Relaxed structures: Cu4MnTe3Se

In Cu4MnTe3Se, every Mn atom was replaced by Cr or Re. Each began in the structure of Cu4MnTe3Se, and the atoms and the lattice relaxed within its symmetry.

Cu4MnTe3Se (Cm), spin-polarized, relaxed in PBEsol (GPAW):
{"group": "Cm", "cell": {"a": 8.073, "b": 8.175, "c": 7.051, "beta": 123.99}, "sites": [["Cu", "2a", 0.2176, 0, 0.4601], ["Cu", "2a", 0.2792, 0.5, 0.523], ["Cu", "4b", 0.2516, 0.2572, 0.0113], ["Mn", "2a", 0.4977, 0.5, 0.0023], ["Se", "2a", 0.3646, 0.5, 0.2433], ["Te", "2a", 0.3918, 0, 0.2553], ["Te", "4b", 0.373, 0.2375, 0.7467]]}

Cu4ReTe3Se (Cm), held on the lattice of Cu4MnTe3Se, spin-polarized, relaxed in PBEsol (GPAW):
{"group": "Cm", "cell": {"a": 8.073, "b": 8.175, "c": 7.051, "beta": 123.99}, "sites": [["Cu", "2a", 0.2127, 0, 0.4557], ["Cu", "2a", 0.2869, 0.5, 0.5317], ["Cu", "4b", 0.2512, 0.256, 0.0104], ["Re", "2a", 0.4975, 0.5, 0.0016], ["Se", "2a", 0.3595, 0.5, 0.2404], ["Te", "2a", 0.3937, 0, 0.2575], ["Te", "4b", 0.3736, 0.2346, 0.7462]]}
